Relaxed structures: TaNbW6

In TaNbW6, every Nb atom was replaced by Ti or Mo. Each began in the structure of TaNbW6, and the atoms and the lattice relaxed within its symmetry.

TaNbW6 (Cmmm), relaxed in r2SCAN+SOC (our DFT code):
{"group": "Cmmm", "cell": {"a": 6.392, "b": 9.048, "c": 4.52}, "sites": [["Nb", "2b", 0, 0.5, 0], ["Ta", "2a", 0, 0, 0], ["W", "4e", 0.25, 0.25, 0], ["W", "4h", 0.2495, 0.5, 0.5], ["W", "4j", 0, 0.2487, 0.5]]}

TaNbW6 (Cmmm), relaxed in BLYP (SIESTA):
{"group": "Cmmm", "cell": {"a": 6.498, "b": 9.19, "c": 4.595}, "sites": [["Nb", "2b", 0, 0.5, 0], ["Ta", "2a", 0, 0, 0], ["W", "4e", 0.25, 0.25, 0], ["W", "4h", 0.2497, 0.5, 0.5], ["W", "4j", 0, 0.2491, 0.5]]}

TaTiW6 (Cmmm), relaxed in PBEsol (our DFT code):
{"group": "Cmmm", "cell": {"a": 6.321, "b": 8.933, "c": 4.473}, "sites": [["Ta", "2a", 0, 0, 0], ["Ti", "2b", 0, 0.5, 0], ["W", "4e", 0.25, 0.25, 0], ["W", "4h", 0.2479, 0.5, 0.5], ["W", "4j", 0, 0.2507, 0.5]]}

TaTiW6 (Cmmm), relaxed in r2SCAN+SOC (our DFT code):
{"group": "Cmmm", "cell": {"a": 6.355, "b": 8.986, "c": 4.496}, "sites": [["Ta", "2a", 0, 0, 0], ["Ti", "2b", 0, 0.5, 0], ["W", "4e", 0.25, 0.25, 0], ["W", "4h", 0.2484, 0.5, 0.5], ["W", "4j", 0, 0.2504, 0.5]]}

TaMoW6 (Cmmm), relaxed in r2SCAN+SOC (our DFT code):
{"group": "Cmmm", "cell": {"a": 6.361, "b": 8.996, "c": 4.498}, "sites": [["Mo", "2b", 0, 0.5, 0], ["Ta", "2a", 0, 0, 0], ["W", "4e", 0.25, 0.25, 0], ["W", "4h", 0.247, 0.5, 0.5], ["W", "4j", 0, 0.2488, 0.5]]}

TaMoW6 (Cmmm), relaxed in BLYP (SIESTA):
{"group": "Cmmm", "cell": {"a": 6.468, "b": 9.149, "c": 4.571}, "sites": [["Mo", "2b", 0, 0.5, 0], ["Ta", "2a", 0, 0, 0], ["W", "4e", 0.25, 0.25, 0], ["W", "4h", 0.2473, 0.5, 0.5], ["W", "4j", 0, 0.2487, 0.5]]}
